Relaxed structures: LaGe5

In LaGe5, a fraction x of the Ge atoms was replaced by Si. Every composition used one cell of 6 atoms with 5 of these sites, and the atoms and the lattice relaxed.

LaGe5 (Immm), relaxed in SOGGA11 (VASP):
{"group": "Immm", "cell": {"a": 3.992, "b": 6.314, "c": 10.074}, "sites": [["Ge", "2d", 0, 0.5, 0], ["Ge", "8l", 0, 0.2019, 0.3292], ["La", "2a", 0, 0, 0]]}

LaGe5 (Immm), relaxed in r2SCAN+rVV10 (our DFT code):
{"group": "Immm", "cell": {"a": 3.967, "b": 6.309, "c": 10.022}, "sites": [["Ge", "2d", 0, 0.5, 0], ["Ge", "8l", 0, 0.1983, 0.327], ["La", "2a", 0, 0, 0]]}

LaSi2Ge3 (Imm2), relaxed in PBEsol (our DFT code):
{"group": "Imm2", "cell": {"a": 3.897, "b": 9.674, "c": 6.225}, "sites": [["Ge", "2a", 0, 0, 0.4953], ["Ge", "4d", 0, 0.3203, 0.1988], ["La", "2a", 0, 0, 0.9988], ["Si", "4d", 0, 0.3317, 0.8041]]}

LaSi3Ge2 (Imm2), relaxed in PBEsol (our DFT code):
{"group": "Imm2", "cell": {"a": 3.827, "b": 9.501, "c": 6.261}, "sites": [["Ge", "4d", 0, 0.323, 0.1965], ["La", "2a", 0, 0, 0.9979], ["Si", "2a", 0, 0, 0.4932], ["Si", "4d", 0, 0.3399, 0.808]]}

LaSi3Ge2 (Imm2), relaxed in SOGGA11 (VASP):
{"group": "Imm2", "cell": {"a": 3.884, "b": 9.941, "c": 6.249}, "sites": [["Ge", "4d", 0, 0.3235, 0.1973], ["La", "2a", 0, 0, 0.0001], ["Si", "2a", 0, 0, 0.4956], ["Si", "4d", 0, 0.3297, 0.8049]]}

LaSi3Ge2 (Imm2), relaxed in r2SCAN+rVV10 (our DFT code):
{"group": "Imm2", "cell": {"a": 3.814, "b": 9.719, "c": 6.3}, "sites": [["Ge", "4d", 0, 0.3212, 0.1941], ["La", "2a", 0, 0, 0.998], ["Si", "2a", 0, 0, 0.4911], ["Si", "4d", 0, 0.3351, 0.8114]]}

LaSi3Ge2 (Imm2), relaxed in HSE06 (our DFT code):
{"group": "Imm2", "cell": {"a": 3.849, "b": 9.678, "c": 6.271}, "sites": [["Ge", "4d", 0, 0.3216, 0.1955], ["La", "2a", 0, 0, 0.9985], ["Si", "2a", 0, 0, 0.4922], ["Si", "4d", 0, 0.3351, 0.8091]]}

LaSi4Ge (Cm), relaxed in PBEsol (our DFT code):
{"group": "Cm", "cell": {"a": 11.285, "b": 3.783, "c": 6.241, "beta": 123.51}, "sites": [["Ge", "2a", 0.1734, 0.5, 0.866], ["La", "2a", 0.4991, 0.5, 0.9983], ["Si", "2a", 0.1718, 0.5, 0.4747], ["Si", "2a", 0.3234, 0, 0.517], ["Si", "2a", 0.338, 0, 0.1524], ["Si", "2a", 0.4944, 0.5, 0.4915]]}

LaSi5 (Immm), relaxed in PBEsol (our DFT code):
{"group": "Immm", "cell": {"a": 3.73, "b": 6.24, "c": 9.283}, "sites": [["La", "2a", 0, 0, 0], ["Si", "2d", 0, 0.5, 0], ["Si", "8l", 0, 0.1898, 0.3273]]}

LaSi5 (Immm), relaxed in HSE06 (our DFT code):
{"group": "Immm", "cell": {"a": 3.754, "b": 6.227, "c": 9.491}, "sites": [["La", "2a", 0, 0, 0], ["Si", "2d", 0, 0.5, 0], ["Si", "8l", 0, 0.1893, 0.3241]]}
